Tetragonal CuIn2AsS2 from first principles

CuIn2AsS2 was modelled from CuIn2SbS2 (I-4m2; itself made from CuIn2AsSe2 by substitution) by replacing Sb by As.

The geometry is from PBEsol (GPAW, 550 eV cutoff) under symmetry constraints. Single-point runs followed with LAK (VASP). Values from the machine-learned potential PET-MAD-S 1.6 and PBE (VASP) follow a separate relaxation.

Computing times, on virtual CPUs of a shared server
Method | k-points | One run
PBEsol (GPAW) | 6×6×6 | 3.5 min on 2 CPUs
PBE (VASP) | 6×6×6 | not given
LAK (VASP) | 6×6×6 | not given
PET-MAD-S 1.6 | n/a | under 1 s on 1 CPU
One run is the wall time to compute the 6-atom cell from scratch, at fixed geometry with those k-points, plus any analysis of its bands, orbitals and charges, which differs between methods.

The formation energy's elemental references include the S8 molecule.

Property | PBEsol | PET-MAD-S 1.6 | LAK | PBE
Band gap (eV) | 0.00 | n/a | 0.24 | 0.00
Formation energy (eV/atom) | −0.383 | −0.539 | n/a | −0.371
Volume per atom (Å³) | 23.11 | 23.48 | n/a | 24.34
Bulk modulus (GPa) | n/a | 64 | n/a | n/a
Highest TO phonon at Γ (cm⁻¹) | 304 | 303 | n/a | n/a

It has no band gap in PBEsol.

At 0 K, PBEsol finds no imaginary vibration at the zone centre.

The crystal is tetragonal (I-4m2). Its primitive cell in JSON:
{"lattice_angstrom": [[0.0, -4.0747, 0.0], [-4.0747, 0.0, 0.0], [2.0373, -2.0373, -8.3522]], "species": ["S", "S", "Cu", "In", "In", "As"], "fractional": [[0.5665, 0.9335, 0.8671], [0.9335, 0.5665, 0.1329], [0.0, 0.0, 0.0], [0.3453, 0.6547, 0.3094], [0.6547, 0.3453, 0.6906], [0.25, 0.25, 0.5]]}

In has 2 As at 2.59 and 2 S at 2.51 Å; Cu has 4 S at 2.32 Å.